Relaxed structures: EuNi2Sb2

In EuNi2Sb2, every Ni atom was replaced by Co or Ir. Each began in the structure of EuNi2Sb2, and the atoms and the lattice relaxed within its symmetry.

EuNi2Sb2 (I4/mmm), spin-polarized, unstable to distortion according to a learned potential, relaxed in PBEsol (VASP):
{"group": "I4/mmm", "cell": {"a": 4.319, "c": 10.622}, "sites": [["Eu", "2a", 0, 0, 0], ["Ni", "4d", 0, 0.5, 0.25], ["Sb", "4e", 0, 0, 0.3639]]}

EuIr2Sb2 (I4/mmm), held on the lattice of EuNi2Sb2, spin-polarized, relaxed in PBEsol (VASP):
{"group": "I4/mmm", "cell": {"a": 4.319, "c": 10.621}, "sites": [["Eu", "2a", 0, 0, 0], ["Ir", "4d", 0, 0.5, 0.25], ["Sb", "4e", 0, 0, 0.3761]]}
